Relaxed structures: HfTiGeSi3

Films of HfTiGeSi3 with (100) faces were cut to different thicknesses. Each has the bulk's composition, and bare surfaces. Indices refer to the conventional cell of the ordered crystal (C2). The in-plane lattice was held at the bulk's, and all atoms relaxed.

HfTiGeSi3 (C2), relaxed in r2SCAN (VASP):
{"group": "C2", "cell": {"a": 4.967, "b": 8.526, "c": 5.032, "beta": 119.38}, "sites": [["Ge", "2a", 0, 0.1616, 0], ["Hf", "2a", 0, 0.4996, 0], ["Si", "2a", 0, 0.8401, 0], ["Si", "2b", 0, 0.5914, 0.5], ["Si", "2b", 0, 0.9053, 0.5], ["Ti", "2b", 0, 0.252, 0.5]]}

The (100) surface of HfTiGeSi3 (C2), 4.3 Å film, relaxed in r2SCAN (VASP):
12
Lattice="8.5255 0 0 0 5.0328 0 0 0 15.1527" pbc="T T F"
Ge 2.747 1.078 6.337
Si 8.069 3.84 6.417
Si 4.426 4.156 6.423
Si 6.122 2.414 6.491
Hf 0.086 1.273 6.604
Ti 1.995 3.554 7.217
Ti 6.258 0.101 7.936
Hf 4.348 2.382 8.549
Si 1.859 1.241 8.662
Si 0.164 4.532 8.729
Si 3.806 4.848 8.736
Ge 7.01 2.577 8.816

The (100) surface of HfTiGeSi3 (C2), 6.5 Å film, relaxed in r2SCAN (VASP):
18
Lattice="8.5255 0 0 0 5.0328 0 0 0 17.3055" pbc="T T F"
Ge 2.817 1.23 6.296
Hf 0.081 1.219 6.466
Si 5.896 1.48 6.571
Ti 2.127 3.722 6.625
Si 7.986 3.767 6.565
Si 4.673 4.392 6.747
Si 1.359 2.437 8.653
Hf 4.238 2.437 8.653
Ge 7.168 2.437 8.653
Si 0.755 4.953 8.653
Si 3.213 4.953 8.653
Ti 6.439 4.953 8.653
Si 4.673 0.482 10.558
Si 7.986 1.106 10.741
Ti 2.127 1.151 10.681
Si 5.896 3.394 10.735
Hf 0.081 3.654 10.84
Ge 2.817 3.644 11.01

The (100) surface of HfTiGeSi3 (C2), 8.6 Å film, relaxed in r2SCAN (VASP):
24
Lattice="8.5255 0 0 0 5.0328 0 0 0 19.4582" pbc="T T F"
Ge 2.754 1.277 6.323
Hf 0.081 1.205 6.52
Si 5.942 1.516 6.456
Si 8.044 3.757 6.649
Ti 2.126 3.754 6.704
Si 4.603 4.574 6.718
Hf 4.296 2.465 8.455
Ge 7.158 2.477 8.596
Ti 6.413 4.963 8.603
Si 1.364 2.344 8.707
Si 0.792 4.893 8.729
Si 3.317 4.991 8.76
Si 7.58 1.1 10.698
Si 5.055 1.199 10.729
Si 5.627 3.748 10.751
Ti 2.15 1.129 10.855
Ge 2.895 3.614 10.862
Hf 0.034 3.627 11.003
Si 0.341 1.517 12.74
Si 3.781 2.335 12.809
Ti 6.389 2.338 12.754
Hf 4.344 4.887 12.938
Si 1.679 4.575 13.002
Ge 7.017 4.815 13.135
